Relaxed structures: Cu3AsSe4

In Cu3AsSe4, one Cu atom in 12 (site 2 of 2) was replaced by P or W. All runs used one cell of 32 atoms, in which the atoms and the lattice relaxed.

Cu3AsSe4 (I-42m), relaxed in vdW-DF3-opt2 (Quantum ESPRESSO):
{"group": "I-42m", "cell": {"a": 5.581, "c": 11.086}, "sites": [["As", "2b", 0, 0, 0.5], ["Cu", "2a", 0, 0, 0], ["Cu", "4d", 0, 0.5, 0.25], ["Se", "8i", 0.2409, 0.2409, 0.1306]]}

P substituting for Cu (site 2 of 2) in Cu3AsSe4 (I-42m), 1 in 12, relaxed in r2SCAN (our DFT code):
{"group": "I-4", "cell": {"a": 7.831, "c": 22.903}, "sites": [["As", "8g", 0.2374, 0.7384, 0.6275], ["Cu", "2a", 0, 0, 0], ["Cu", "2c", 0, 0.5, 0.25], ["Cu", "2d", 0, 0.5, 0.75], ["Cu", "4e", 0, 0, 0.2539], ["Cu", "4f", 0, 0.5, 0.0165], ["Cu", "8g", 0.2423, 0.7465, 0.371], ["P", "2b", 0, 0, 0.5], ["Se", "8g", 0.0038, 0.7632, 0.0691], ["Se", "8g", 0.0044, 0.2557, 0.3101], ["Se", "8g", 0.0126, 0.7545, 0.8079], ["Se", "8g", 0.0603, 0.2488, 0.5465]]}

P substituting for Cu (site 2 of 2) in Cu3AsSe4 (I-42m), 1 in 12, relaxed in PBEsol (our DFT code):
{"group": "I-4", "cell": {"a": 7.785, "c": 22.582}, "sites": [["As", "8g", 0.235, 0.7422, 0.6262], ["Cu", "2a", 0, 0, 0], ["Cu", "2c", 0, 0.5, 0.25], ["Cu", "2d", 0, 0.5, 0.75], ["Cu", "4e", 0, 0, 0.2531], ["Cu", "4f", 0, 0.5, 0.0157], ["Cu", "8g", 0.2455, 0.7475, 0.3708], ["P", "2b", 0, 0, 0.5], ["Se", "8g", 0.0003, 0.7454, 0.3096], ["Se", "8g", 0.0008, 0.763, 0.068], ["Se", "8g", 0.0109, 0.7531, 0.808], ["Se", "8g", 0.0603, 0.2545, 0.5469]]}

P substituting for Cu (site 2 of 2) in Cu3AsSe4 (I-42m), 1 in 12, relaxed in vdW-DF3-opt2 (Quantum ESPRESSO):
{"group": "I-4", "cell": {"a": 7.85, "c": 22.813}, "sites": [["As", "8g", 0.2332, 0.7416, 0.6259], ["Cu", "2a", 0, 0, 0], ["Cu", "2c", 0, 0.5, 0.25], ["Cu", "2d", 0, 0.5, 0.75], ["Cu", "4e", 0, 0, 0.2531], ["Cu", "4f", 0, 0.5, 0.0162], ["Cu", "8g", 0.245, 0.7476, 0.3704], ["P", "2b", 0, 0, 0.5], ["Se", "8g", 0.0003, 0.2546, 0.3096], ["Se", "8g", 0.001, 0.7632, 0.0683], ["Se", "8g", 0.0113, 0.7531, 0.808], ["Se", "8g", 0.0624, 0.255, 0.5467]]}

P substituting for Cu (site 2 of 2) in Cu3AsSe4 (I-42m), 1 in 12, relaxed in HSE06 (our DFT code):
{"group": "I-4", "cell": {"a": 7.917, "c": 22.81}, "sites": [["As", "8g", 0.2378, 0.2542, 0.873], ["Cu", "2a", 0, 0, 0], ["Cu", "2c", 0, 0.5, 0.25], ["Cu", "2d", 0, 0.5, 0.75], ["Cu", "4e", 0, 0, 0.2533], ["Cu", "4f", 0, 0.5, 0.0183], ["Cu", "8g", 0.2363, 0.7473, 0.3694], ["P", "2b", 0, 0, 0.5], ["Se", "8g", 0.002, 0.763, 0.0692], ["Se", "8g", 0.0068, 0.7537, 0.8097], ["Se", "8g", 0.0155, 0.2549, 0.3098], ["Se", "8g", 0.05, 0.2399, 0.5485]]}

W substituting for Cu (site 2 of 2) in Cu3AsSe4 (I-42m), 1 in 12, relaxed in r2SCAN (our DFT code):
{"group": "I-4", "cell": {"a": 7.892, "c": 22.747}, "sites": [["As", "8g", 0.2353, 0.2556, 0.8722], ["Cu", "2a", 0, 0, 0], ["Cu", "2c", 0, 0.5, 0.25], ["Cu", "2d", 0, 0.5, 0.75], ["Cu", "4e", 0, 0, 0.2575], ["Cu", "4f", 0, 0.5, 0.0122], ["Cu", "8g", 0.238, 0.2536, 0.1308], ["Se", "8g", 0.0019, 0.7598, 0.0663], ["Se", "8g", 0.0056, 0.2576, 0.3112], ["Se", "8g", 0.01, 0.7585, 0.806], ["Se", "8g", 0.0497, 0.2516, 0.5527], ["W", "2b", 0, 0, 0.5]]}

W substituting for Cu (site 2 of 2) in Cu3AsSe4 (I-42m), 1 in 12, relaxed in PBEsol (our DFT code):
{"group": "I-4", "cell": {"a": 7.836, "c": 22.469}, "sites": [["As", "8g", 0.2361, 0.2559, 0.8731], ["Cu", "2a", 0, 0, 0], ["Cu", "2c", 0, 0.5, 0.25], ["Cu", "2d", 0, 0.5, 0.75], ["Cu", "4e", 0, 0, 0.2573], ["Cu", "4f", 0, 0.5, 0.0104], ["Cu", "8g", 0.2382, 0.2526, 0.1306], ["Se", "8g", 0.0015, 0.2413, 0.0648], ["Se", "8g", 0.0029, 0.2572, 0.3111], ["Se", "8g", 0.0116, 0.758, 0.8056], ["Se", "8g", 0.0467, 0.2534, 0.5539], ["W", "2b", 0, 0, 0.5]]}

W substituting for Cu (site 2 of 2) in Cu3AsSe4 (I-42m), 1 in 12, relaxed in vdW-DF3-opt2 (Quantum ESPRESSO):
{"group": "I-4", "cell": {"a": 7.901, "c": 22.716}, "sites": [["As", "8g", 0.2349, 0.2575, 0.8733], ["Cu", "2a", 0, 0, 0], ["Cu", "2c", 0, 0.5, 0.25], ["Cu", "2d", 0, 0.5, 0.75], ["Cu", "4e", 0, 0, 0.2577], ["Cu", "4f", 0, 0.5, 0.0114], ["Cu", "8g", 0.2373, 0.2529, 0.1311], ["Se", "8g", 0.0014, 0.2406, 0.0651], ["Se", "8g", 0.0037, 0.2575, 0.3111], ["Se", "8g", 0.0122, 0.7583, 0.8054], ["Se", "8g", 0.0493, 0.2525, 0.5533], ["W", "2b", 0, 0, 0.5]]}

W substituting for Cu (site 2 of 2) in Cu3AsSe4 (I-42m), 1 in 12, relaxed in HSE06 (our DFT code):
{"group": "I-4", "cell": {"a": 7.949, "c": 22.773}, "sites": [["As", "8g", 0.2383, 0.254, 0.8718], ["Cu", "2a", 0, 0, 0], ["Cu", "2c", 0, 0.5, 0.25], ["Cu", "2d", 0, 0.5, 0.75], ["Cu", "4e", 0, 0, 0.2565], ["Cu", "4f", 0, 0.5, 0.0142], ["Cu", "8g", 0.2375, 0.2554, 0.1311], ["Se", "8g", 0.0034, 0.7573, 0.8078], ["Se", "8g", 0.0073, 0.7603, 0.0673], ["Se", "8g", 0.011, 0.2565, 0.311], ["Se", "8g", 0.0413, 0.2478, 0.5537], ["W", "2b", 0, 0, 0.5]]}
